Cu2GaAlO4 (P2/m)

This crystal was built from Cu2InAlO4 (P2/m; itself made from CuInO2 by substitution) by replacing In by Ga.

VASP relaxed the cell in PBE, with PBE PAW potentials (O, Al, Cu, Ga_d), a 520 eV cutoff, Gaussian smearing of 0.02 eV. That geometry also served for G0W0@PBE (VASP) and r2SCAN (GPAW). A copy was also relaxed with the machine-learned potential SevenNet-0.

The G0W0@PBE gap is rough, as its k-mesh is coarse.

Property | Method and value
Band gap (eV) | PBE gives 1.28, G0W0@PBE gives 2.40, r2SCAN gives 1.58
Formation energy (eV/atom) | PBE gives −1.691, SevenNet-0 gives −1.729
Volume per atom (Å³) | PBE gives 10.85, SevenNet-0 gives 10.79
Mean static permittivity | PBE gives 10.1
Bulk modulus (GPa) | SevenNet-0 gives 163
Mean electronic permittivity | PBE gives 5.63
Highest TO phonon at Γ (cm⁻¹) | PBE gives 703, SevenNet-0 gives 683

In PBE the gap is nearly direct; the valence edge is mainly Cu d.

At 0 K, PBE finds no imaginary vibration at the zone centre.

The crystal is monoclinic (P2/m). Its primitive cell in POSCAR format:
Cu2GaAlO4
1.0
5.1243 0 0.0007
0 2.9492 0
-1.7049 0 5.7422
O Al Cu Ga
4 1 2 1
Direct
0.8795 0 0.6736
0.1205 0 0.3264
0.4016 0.5 0.6725
0.5984 0.5 0.3275
0.5 0 0.5
0 0 0
0.5 0.5 0
0 0.5 0.5

Al has 6 O at 1.93 to 1.95 Å; Ga has 6 O at 2.00 to 2.02 Å.

Computing times, on virtual CPUs of a shared server
Method | k-points | One run
PBE (VASP) | 5×8×5 | not given
r2SCAN (GPAW) | 5×8×5 | 6.3 min on 2 CPUs
HSE06 (VASP) | 3×5×3 | not given
G0W0@PBE (VASP) | 2×4×2 | not given
SevenNet-0 | n/a | under 1 s on 1 CPU
One run is the wall time to compute the 8-atom cell from scratch, at fixed geometry with those k-points, plus any analysis of its bands, orbitals and charges, which differs between methods.